Relaxed structures: BInP2

In BInP2, one In atom in 8 was replaced by Si or Zn. All runs used one cell of 32 atoms, in which the atoms and the lattice relaxed.

Si substituting for In in BInP2 (P-4m2), 1 in 8, relaxed in PBE (GPAW):
{"group": "I-42m", "cell": {"a": 10.114, "c": 11.037}, "sites": [["B", "16j", 0.0052, 0.2491, 0.245], ["In", "2b", 0, 0, 0.5], ["In", "4c", 0, 0.5, 0], ["In", "8i", 0.2483, 0.2483, 0.5015], ["P", "8i", 0.1172, 0.1172, 0.8579], ["P", "8i", 0.1256, 0.1256, 0.3408], ["P", "16j", 0.1214, 0.3703, 0.6586], ["Si", "2a", 0, 0, 0]]}

Zn substituting for In in BInP2 (P-4m2), 1 in 8, relaxed in PBE (GPAW):
{"group": "I-42m", "cell": {"a": 10.044, "c": 11.201}, "sites": [["B", "16j", 0.0005, 0.2479, 0.7518], ["In", "2b", 0, 0, 0.5], ["In", "4c", 0, 0.5, 0], ["In", "8i", 0.2461, 0.2461, 0.9989], ["P", "8i", 0.1169, 0.1169, 0.8494], ["P", "8i", 0.1261, 0.1261, 0.3441], ["P", "16j", 0.1253, 0.3738, 0.6569], ["Zn", "2a", 0, 0, 0]]}
